Relaxed structures: SrCu2O3

Biaxial strain was applied to SrCu2O3 in the (010) plane. Positive strain is tensile. Indices refer to the conventional cell of the ordered crystal (Cmmm). The atoms and the rest of the lattice relaxed, so that the only stress is the imposed one.

SrCu2O3 (Cmmm), -1.2% biaxial strain in the (010) plane, relaxed in r2SCAN (VASP):
{"group": "Cmmm", "cell": {"a": 3.885, "b": 11.601, "c": 3.472}, "sites": [["Cu", "4i", 0, 0.335, 0], ["O", "2b", 0, 0.5, 0], ["O", "4i", 0, 0.1709, 0], ["Sr", "2d", 0, 0, 0.5]]}

SrCu2O3 (Cmmm), -1.2% biaxial strain in the (010) plane, relaxed in PBEsol (GPAW):
{"group": "Cmmm", "cell": {"a": 3.88, "b": 11.594, "c": 3.44}, "sites": [["Cu", "4i", 0, 0.3351, 0], ["O", "2b", 0, 0.5, 0], ["O", "4i", 0, 0.1705, 0], ["Sr", "2d", 0, 0, 0.5]]}

SrCu2O3 (Cmmm), -2.4% biaxial strain in the (010) plane, relaxed in r2SCAN (VASP):
{"group": "Cmmm", "cell": {"a": 3.838, "b": 11.694, "c": 3.43}, "sites": [["Cu", "4i", 0, 0.3351, 0], ["O", "2b", 0, 0.5, 0], ["O", "4i", 0, 0.1714, 0], ["Sr", "2d", 0, 0, 0.5]]}

SrCu2O3 (Cmmm), -2.4% biaxial strain in the (010) plane, relaxed in PBEsol (GPAW):
{"group": "Cmmm", "cell": {"a": 3.833, "b": 11.689, "c": 3.399}, "sites": [["Cu", "4i", 0, 0.3353, 0], ["O", "2b", 0, 0.5, 0], ["O", "4i", 0, 0.171, 0], ["Sr", "2d", 0, 0, 0.5]]}

SrCu2O3 (Cmmm), -3.6% biaxial strain in the (010) plane, relaxed in r2SCAN (VASP):
{"group": "Cmmm", "cell": {"a": 3.79, "b": 11.792, "c": 3.388}, "sites": [["Cu", "4i", 0, 0.3351, 0], ["O", "2b", 0, 0.5, 0], ["O", "4i", 0, 0.1718, 0], ["Sr", "2d", 0, 0, 0.5]]}

SrCu2O3 (Cmmm), -3.6% biaxial strain in the (010) plane, relaxed in PBEsol (GPAW):
{"group": "Cmmm", "cell": {"a": 3.786, "b": 11.79, "c": 3.357}, "sites": [["Cu", "4i", 0, 0.3354, 0], ["O", "2b", 0, 0.5, 0], ["O", "4i", 0, 0.1716, 0], ["Sr", "2d", 0, 0, 0.5]]}

SrCu2O3 (Cmmm), -3.6% biaxial strain in the (010) plane, other dimensions held, relaxed in r2SCAN (VASP):
{"group": "Cmmm", "cell": {"a": 3.79, "b": 11.514, "c": 3.388}, "sites": [["Cu", "4i", 0, 0.335, 0], ["O", "2b", 0, 0.5, 0], ["O", "4i", 0, 0.1703, 0], ["Sr", "2d", 0, 0, 0.5]]}

SrCu2O3 (Cmmm), -3.6% biaxial strain in the (010) plane, other dimensions held, relaxed in PBEsol (GPAW):
{"group": "Cmmm", "cell": {"a": 3.786, "b": 11.504, "c": 3.357}, "sites": [["Cu", "4i", 0, 0.3352, 0], ["O", "2b", 0, 0.5, 0], ["O", "4i", 0, 0.1698, 0], ["Sr", "2d", 0, 0, 0.5]]}
